Relaxed structures: Ti2VSe6

In Ti2VSe6, a fraction x of the Ti atoms was replaced by Zr. Every composition used one cell of 9 atoms with 2 of these sites, and the atoms and the lattice relaxed.

Ti2VSe6 (C2/m), spin-polarized, relaxed in vdW-DF2 (VASP):
{"group": "C2/m", "cell": {"a": 16.77, "b": 3.624, "c": 7.757, "beta": 108.51}, "sites": [["Se", "4i", 0.0012, 0.5, 0.2395], ["Se", "4i", 0.1637, 0, 0.0875], ["Se", "4i", 0.169, 0, 0.5764], ["Ti", "4i", 0.1645, 0.5, 0.3293], ["V", "2a", 0, 0, 0]]}

Ti2VSe6 (C2/m), spin-polarized, relaxed in r2SCAN+D3(BJ)-ATM (our DFT code):
{"group": "C2/m", "cell": {"a": 16.19, "b": 3.48, "c": 7.481, "beta": 108.92}, "sites": [["Se", "4i", 0.0002, 0.5, 0.2428], ["Se", "4i", 0.1649, 0, 0.0844], ["Se", "4i", 0.1682, 0, 0.5793], ["Ti", "4i", 0.1641, 0.5, 0.3284], ["V", "2a", 0, 0, 0]]}

Ti2VSe6 (C2/m), spin-polarized, relaxed in HSE06+D3(BJ) (our DFT code):
{"group": "C2/m", "cell": {"a": 15.719, "b": 3.423, "c": 7.219, "beta": 108.28}, "sites": [["Se", "4i", 0.0016, 0.5, 0.7481], ["Se", "4i", 0.1663, 0, 0.5856], ["Se", "4i", 0.1685, 0, 0.0799], ["Ti", "4i", 0.163, 0.5, 0.3274], ["V", "2a", 0, 0, 0]]}

ZrTiVSe6 (Cm), spin-polarized, relaxed in rVV10 (our DFT code):
{"group": "Cm", "cell": {"a": 16.135, "b": 3.613, "c": 7.681, "beta": 106.99}, "sites": [["Se", "2a", 0.0032, 0.5, 0.7643], ["Se", "2a", 0.1651, 0, 0.0721], ["Se", "2a", 0.1677, 0, 0.5917], ["Se", "2a", 0.3326, 0.5, 0.9099], ["Se", "2a", 0.3415, 0.5, 0.4324], ["Se", "2a", 0.4904, 0, 0.23], ["Ti", "2a", 0.3385, 0, 0.6739], ["V", "2a", 0.4964, 0.5, 0.9964], ["Zr", "2a", 0.1647, 0.5, 0.3293]]}

ZrTiVSe6 (Cm), spin-polarized, relaxed in vdW-DF2 (VASP):
{"group": "Cm", "cell": {"a": 16.731, "b": 3.724, "c": 7.926, "beta": 107.31}, "sites": [["Se", "2a", 0.0002, 0.5, 0.7693], ["Se", "2a", 0.1632, 0, 0.0789], ["Se", "2a", 0.1709, 0, 0.5863], ["Se", "2a", 0.3349, 0.5, 0.9048], ["Se", "2a", 0.339, 0.5, 0.4366], ["Se", "2a", 0.494, 0, 0.2277], ["Ti", "2a", 0.3383, 0, 0.6714], ["V", "2a", 0.4947, 0.5, 0.9963], ["Zr", "2a", 0.1647, 0.5, 0.3286]]}

ZrTiVSe6 (Cm), spin-polarized, relaxed in r2SCAN+D3(BJ)-ATM (our DFT code):
{"group": "Cm", "cell": {"a": 16.249, "b": 3.584, "c": 7.615, "beta": 107.75}, "sites": [["Se", "2a", 0.1632, 0, 0.073], ["Se", "2a", 0.1707, 0, 0.5918], ["Se", "2a", 0.3348, 0.5, 0.909], ["Se", "2a", 0.3389, 0.5, 0.4332], ["Se", "2a", 0.4934, 0, 0.2305], ["Se", "2a", 0.4999, 0, 0.7636], ["Ti", "2a", 0.338, 0, 0.6738], ["V", "2a", 0.4967, 0.5, 0.9963], ["Zr", "2a", 0.1644, 0.5, 0.3288]]}

ZrTiVSe6 (Cm), spin-polarized, relaxed in HSE06+D3(BJ) (our DFT code):
{"group": "Cm", "cell": {"a": 15.804, "b": 3.527, "c": 7.313, "beta": 106.89}, "sites": [["Se", "2a", 0.0013, 0.5, 0.7523], ["Se", "2a", 0.1672, 0, 0.0665], ["Se", "2a", 0.1691, 0, 0.6003], ["Se", "2a", 0.3322, 0.5, 0.9163], ["Se", "2a", 0.3405, 0.5, 0.427], ["Se", "2a", 0.4912, 0, 0.2403], ["Ti", "2a", 0.3382, 0, 0.6748], ["V", "2a", 0.4977, 0.5, 0.9958], ["Zr", "2a", 0.1626, 0.5, 0.3267]]}

Zr2VSe6 (C2/m), spin-polarized, relaxed in rVV10 (our DFT code) (doubtful: two programs disagree under rVV10):
{"group": "C2/m", "cell": {"a": 16.175, "b": 3.704, "c": 7.798, "beta": 105.72}, "sites": [["Se", "4i", 0.0097, 0.5, 0.7751], ["Se", "4i", 0.161, 0, 0.5809], ["Se", "4i", 0.1659, 0, 0.0788], ["V", "2a", 0, 0, 0], ["Zr", "4i", 0.1622, 0.5, 0.3272]]}

Zr2VSe6 (C2/m), spin-polarized, relaxed in vdW-DF2 (VASP):
{"group": "C2/m", "cell": {"a": 16.65, "b": 3.843, "c": 8.046, "beta": 106.03}, "sites": [["Se", "4i", 0.0074, 0.5, 0.7808], ["Se", "4i", 0.1631, 0, 0.0874], ["Se", "4i", 0.1638, 0, 0.5772], ["V", "2a", 0, 0, 0], ["Zr", "4i", 0.1608, 0.5, 0.331]]}

Zr2VSe6 (C2/m), spin-polarized, relaxed in HSE06+D3(BJ) (our DFT code) (doubtful: the cells may be in different spin or electronic states, so their differences needn't come from the stated change):
{"group": "C2/m", "cell": {"a": 15.727, "b": 3.674, "c": 7.434, "beta": 104.79}, "sites": [["Se", "4i", 0.0097, 0.5, 0.7717], ["Se", "4i", 0.1626, 0, 0.5917], ["Se", "4i", 0.1631, 0, 0.0754], ["V", "2a", 0, 0, 0], ["Zr", "4i", 0.1606, 0.5, 0.3334]]}
